Relaxed structures: IrAl

One point defect at a time was put into IrAl: Al vacancy; Ir vacancy; Al-on-Ir antisite. The perfect cell has 32 atoms. Its lattice was held, and the atoms relaxed.

A neutral Al vacancy in IrAl (Pm-3m), 32-atom cell, relaxed in PBEsol (GPAW):
{"group": "Fm-3m", "cell": {"a": 11.972}, "sites": [["Al", "4b", 0, 0, 0.5], ["Al", "8c", 0.25, 0.25, 0.25], ["Al", "24d", 0, 0.25, 0.25], ["Al", "24e", 0, 0, 0.2449], ["Ir", "32f", 0.1242, 0.1242, 0.3758], ["Ir", "32f", 0.1254, 0.1254, 0.1254]]}

A neutral Ir vacancy in IrAl (Pm-3m), 32-atom cell, relaxed in PBEsol (GPAW):
{"group": "Fm-3m", "cell": {"a": 11.972}, "sites": [["Al", "32f", 0.1191, 0.1191, 0.1191], ["Al", "32f", 0.1254, 0.1254, 0.3746], ["Ir", "4b", 0, 0, 0.5], ["Ir", "8c", 0.25, 0.25, 0.25], ["Ir", "24d", 0, 0.25, 0.25], ["Ir", "24e", 0, 0, 0.2515]]}

A neutral Al-on-Ir antisite in IrAl (Pm-3m), 32-atom cell, relaxed in PBEsol (GPAW):
{"group": "Fm-3m", "cell": {"a": 11.972}, "sites": [["Al", "4a", 0, 0, 0], ["Al", "32f", 0.1242, 0.1242, 0.3758], ["Al", "32f", 0.1271, 0.1271, 0.1271], ["Ir", "4b", 0, 0, 0.5], ["Ir", "8c", 0.25, 0.25, 0.25], ["Ir", "24d", 0, 0.25, 0.25], ["Ir", "24e", 0, 0, 0.246]]}
